Relaxed structures: NbSnPtS6

In NbSnPtS6, one Pt atom in 4 was replaced by Al, Cr or Ta. All runs used one cell of 36 atoms, in which the atoms and the lattice relaxed.

NbSnPtS6 (P3m1), relaxed in rVV10:
{"group": "P3m1", "cell": {"a": 3.593, "c": 16.929}, "sites": [["Nb", "1a", 0, 0, 0.3259], ["Pt", "1a", 0, 0, 0.0034], ["S", "1b", "1/3", "2/3", 0.239], ["S", "1b", "1/3", "2/3", 0.5799], ["S", "1b", "1/3", "2/3", 0.929], ["S", "1c", "2/3", "1/3", 0.0776], ["S", "1c", "2/3", "1/3", 0.4126], ["S", "1c", "2/3", "1/3", 0.7618], ["Sn", "1a", 0, 0, 0.6708]]}

Al substituting for Pt in NbSnPtS6 (P3m1), 1 in 4, relaxed in r2SCAN+rVV10:
{"group": "P3m1", "cell": {"a": 7.04, "c": 17.102}, "sites": [["Al", "1a", 0, 0, 0.9955], ["Nb", "1a", 0, 0, 0.6765], ["Nb", "3d", 0.501, 0.002, 0.6761], ["Pt", "3d", 0.5001, 0.0002, 0.9925], ["S", "1b", "1/3", "2/3", 0.2425], ["S", "1b", "1/3", "2/3", 0.5908], ["S", "1b", "1/3", "2/3", 0.9211], ["S", "1c", "2/3", "1/3", 0.0647], ["S", "1c", "2/3", "1/3", 0.4191], ["S", "1c", "2/3", "1/3", 0.7619], ["S", "3d", 0.1663, 0.3327, 0.4193], ["S", "3d", 0.1667, 0.3334, 0.7617], ["S", "3d", 0.1688, 0.3376, 0.0677], ["S", "3d", 0.333, 0.1665, 0.5903], ["S", "3d", 0.3336, 0.1668, 0.2421], ["S", "3d", 0.3347, 0.1673, 0.9193], ["Sn", "1a", 0, 0, 0.3301], ["Sn", "3d", 0.0005, 0.5002, 0.3303]]}

Al substituting for Pt in NbSnPtS6 (P3m1), 1 in 4, relaxed in rVV10:
{"group": "P3m1", "cell": {"a": 7.162, "c": 16.905}, "sites": [["Al", "1a", 0, 0, 0.9975], ["Nb", "1a", 0, 0, 0.6758], ["Nb", "3d", 0.5013, 0.0025, 0.675], ["Pt", "3d", 0.5001, 0.0003, 0.9952], ["S", "1b", "1/3", "2/3", 0.2382], ["S", "1b", "1/3", "2/3", 0.5884], ["S", "1b", "1/3", "2/3", 0.9216], ["S", "1c", "2/3", "1/3", 0.0693], ["S", "1c", "2/3", "1/3", 0.4203], ["S", "1c", "2/3", "1/3", 0.7625], ["S", "3d", 0.1662, 0.3325, 0.4206], ["S", "3d", 0.1668, 0.3336, 0.7623], ["S", "3d", 0.1677, 0.3355, 0.0718], ["S", "3d", 0.3328, 0.1664, 0.5879], ["S", "3d", 0.3336, 0.1668, 0.2378], ["S", "3d", 0.3337, 0.1669, 0.9199], ["Sn", "1a", 0, 0, 0.3286], ["Sn", "3d", 0.0007, 0.5003, 0.3289]]}

Cr substituting for Pt in NbSnPtS6 (P3m1), 1 in 4, spin-polarized, relaxed in r2SCAN+rVV10:
{"group": "P3m1", "cell": {"a": 7.042, "c": 17.097}, "sites": [["Cr", "1a", 0, 0, 0.995], ["Nb", "1a", 0, 0, 0.6761], ["Nb", "3d", 0.5005, 0.001, 0.6759], ["Pt", "3d", 0.5001, 0.0001, 0.994], ["S", "1b", "1/3", "2/3", 0.2417], ["S", "1b", "1/3", "2/3", 0.5903], ["S", "1b", "1/3", "2/3", 0.9225], ["S", "1c", "2/3", "1/3", 0.0659], ["S", "1c", "2/3", "1/3", 0.4184], ["S", "1c", "2/3", "1/3", 0.7614], ["S", "3d", 0.1664, 0.3328, 0.4185], ["S", "3d", 0.1667, 0.3335, 0.7615], ["S", "3d", 0.1675, 0.3351, 0.0685], ["S", "3d", 0.3331, 0.1666, 0.5901], ["S", "3d", 0.3335, 0.1668, 0.2413], ["S", "3d", 0.334, 0.167, 0.9203], ["Sn", "1a", 0, 0, 0.3294], ["Sn", "3d", 0.0004, 0.5002, 0.3296]]}

Cr substituting for Pt in NbSnPtS6 (P3m1), 1 in 4, spin-polarized, relaxed in rVV10:
{"group": "P3m1", "cell": {"a": 7.156, "c": 16.934}, "sites": [["Cr", "1a", 0, 0, 0.9976], ["Nb", "1a", 0, 0, 0.6752], ["Nb", "3d", 0.5006, 0.0012, 0.6747], ["Pt", "3d", 0.5001, 0.0002, 0.9962], ["S", "1b", "1/3", "2/3", 0.2379], ["S", "1b", "1/3", "2/3", 0.5879], ["S", "1b", "1/3", "2/3", 0.9225], ["S", "1c", "2/3", "1/3", 0.07], ["S", "1c", "2/3", "1/3", 0.4199], ["S", "1c", "2/3", "1/3", 0.7617], ["S", "3d", 0.1656, 0.3312, 0.0719], ["S", "3d", 0.1663, 0.3327, 0.4201], ["S", "3d", 0.1667, 0.3333, 0.762], ["S", "3d", 0.3304, 0.1652, 0.9209], ["S", "3d", 0.3331, 0.1666, 0.5876], ["S", "3d", 0.3337, 0.1669, 0.2375], ["Sn", "1a", 0, 0, 0.3284], ["Sn", "3d", 0.0005, 0.5002, 0.3287]]}

Ta substituting for Pt in NbSnPtS6 (P3m1), 1 in 4, relaxed in r2SCAN+rVV10:
36
Lattice="7.0516 0.0003 0.0027 -3.5255 6.0751 0.0208 0.0068 0.07 17.4077" pbc="T T T"
S 3.522 1.954 1.176
S -1.77 5.004 1.177
S 1.759 5.006 1.179
S -0.004 2.117 1.427
S 1.77 1.06 4.273
S 5.289 1.06 4.275
S 0.004 4.111 4.296
S 3.53 4.097 4.28
Sn 0.003 0.045 5.785
Sn 3.529 0.046 5.802
Sn -1.758 3.086 5.798
Sn 1.765 3.086 5.8
S 0.002 2.066 7.306
S 3.528 2.071 7.308
S -1.765 5.106 7.321
S 1.771 5.106 7.323
S 1.756 1.052 10.24
S 5.284 1.052 10.242
S 3.52 4.097 10.248
S -0.006 4.098 10.251
Nb 3.52 0.049 11.711
Nb 1.757 3.075 11.702
Nb 5.282 3.075 11.704
Nb 3.52 6.117 11.735
S -0.006 2.067 13.175
S 3.519 2.073 13.163
S -1.77 5.096 13.195
S 1.757 5.096 13.197
S 1.814 1.045 15.949
S 5.238 1.047 15.944
S 0.002 4.043 16.065
S 3.529 4.066 16.117
Pt 1.76 3.039 17.339
Pt 5.296 3.038 17.34
Pt 0.001 6.077 17.308
Ta -0.003 0.356 17.364

Ta substituting for Pt in NbSnPtS6 (P3m1), 1 in 4, relaxed in rVV10:
36
Lattice="7.1699 0.0001 0.0008 -3.5848 6.1783 0.0238 0.0022 0.0776 17.1892" pbc="T T T"
S 3.581 1.987 1.207
S -1.81 5.092 1.209
S 1.802 5.092 1.21
S -0.003 2.138 1.472
S 1.794 1.084 4.16
S 5.364 1.084 4.161
S -0.006 4.194 4.188
S 3.579 4.171 4.163
Sn -0.006 0.053 5.7
Sn 3.579 0.052 5.728
Sn -1.797 3.146 5.717
Sn 1.785 3.146 5.717
S -0.006 2.108 7.253
S 3.579 2.115 7.257
S -1.807 5.199 7.273
S 1.795 5.199 7.274
S 1.788 1.071 10.081
S 5.374 1.071 10.082
S -0.004 4.17 10.094
S 3.581 4.168 10.09
Nb 1.789 3.126 11.548
Nb 5.373 3.126 11.549
Nb 3.581 0.054 11.566
Nb 3.581 6.223 11.589
S -0.004 2.103 13.035
S 3.581 2.112 13.021
S -1.798 5.181 13.06
S 1.79 5.181 13.06
S 1.831 1.06 15.721
S 5.336 1.06 15.719
S -0.001 4.118 15.839
S 3.584 4.148 15.888
Pt 1.787 3.095 17.13
Pt 5.38 3.095 17.13
Pt -0.001 6.185 17.105
Ta -0.003 0.38 17.168
